Relaxed structures: SrIn2Al2

In SrIn2Al2, every Sr atom was replaced by Ca or Eu. Each began in the structure of SrIn2Al2, and the atoms and the lattice relaxed within its symmetry.

SrIn2Al2 (Imm2), relaxed in LDA (GPAW):
{"group": "Imm2", "cell": {"a": 4.528, "b": 4.636, "c": 11.401}, "sites": [["Al", "2a", 0, 0, 0.7433], ["Al", "2b", 0, 0.5, 0.6188], ["In", "2a", 0, 0, 0.2468], ["In", "2b", 0, 0.5, 0.3893], ["Sr", "2b", 0, 0.5, 0.0018]]}

SrIn2Al2 (Imm2), relaxed in LAK (VASP):
{"group": "Imm2", "cell": {"a": 4.701, "b": 4.737, "c": 11.781}, "sites": [["Al", "2a", 0, 0, 0.7565], ["Al", "2b", 0, 0.5, 0.3803], ["In", "2a", 0, 0, 0.2569], ["In", "2b", 0, 0.5, 0.6104], ["Sr", "2b", 0, 0.5, 0.9959]]}

SrIn2Al2 (Imm2), relaxed in PBE+D3 (CP2K):
{"group": "Imm2", "cell": {"a": 4.607, "b": 4.763, "c": 11.656}, "sites": [["Al", "2a", 0, 0, 0.6196], ["Al", "2b", 0, 0.5, 0.7408], ["In", "2a", 0, 0, 0.3895], ["In", "2b", 0, 0.5, 0.2472], ["Sr", "2a", 0, 0, 0.0029]]}

CaIn2Al2 (Imm2), relaxed in PBE (VASP):
{"group": "Imm2", "cell": {"a": 4.39, "b": 4.848, "c": 11.718}, "sites": [["Al", "2a", 0, 0, 0.3795], ["Al", "2b", 0, 0.5, 0.7449], ["Ca", "2a", 0, 0, 0.0025], ["In", "2a", 0, 0, 0.6059], ["In", "2b", 0, 0.5, 0.2672]]}

CaIn2Al2 (Imm2), relaxed in LDA (GPAW):
{"group": "Imm2", "cell": {"a": 4.273, "b": 4.704, "c": 11.435}, "sites": [["Al", "2a", 0, 0, 0.3812], ["Al", "2b", 0, 0.5, 0.7434], ["Ca", "2a", 0, 0, 0.0019], ["In", "2a", 0, 0, 0.6068], ["In", "2b", 0, 0.5, 0.2666]]}

CaIn2Al2 (Imm2), relaxed in PBE+D3 (CP2K):
{"group": "Imm2", "cell": {"a": 4.36, "b": 4.818, "c": 11.67}, "sites": [["Al", "2a", 0, 0, 0.7448], ["Al", "2b", 0, 0.5, 0.3798], ["Ca", "2b", 0, 0.5, 0.0016], ["In", "2a", 0, 0, 0.2676], ["In", "2b", 0, 0.5, 0.6061]]}

EuIn2Al2 (Imm2), spin-polarized, relaxed in PBE (VASP):
{"group": "Imm2", "cell": {"a": 4.498, "b": 4.757, "c": 11.651}, "sites": [["Al", "2a", 0, 0, 0.617], ["Al", "2b", 0, 0.5, 0.7369], ["Eu", "2a", 0, 0, 0.0069], ["In", "2a", 0, 0, 0.3899], ["In", "2b", 0, 0.5, 0.2494]]}

EuIn2Al2 (Imm2), spin-polarized, relaxed in LAK (VASP):
{"group": "Imm2", "cell": {"a": 4.604, "b": 4.706, "c": 11.736}, "sites": [["Al", "2a", 0, 0, 0.6174], ["Al", "2b", 0, 0.5, 0.7395], ["Eu", "2a", 0, 0, 0.008], ["In", "2a", 0, 0, 0.3898], ["In", "2b", 0, 0.5, 0.2454]]}

CaIn2Al2 (Imm2), held on the lattice of SrIn2Al2, relaxed in PBE (VASP):
{"group": "Imm2", "cell": {"a": 4.635, "b": 4.796, "c": 11.701}, "sites": [["Al", "2a", 0, 0, 0.739], ["Al", "2b", 0, 0.5, 0.6181], ["Ca", "2b", 0, 0.5, 0.0055], ["In", "2a", 0, 0, 0.2472], ["In", "2b", 0, 0.5, 0.3902]]}
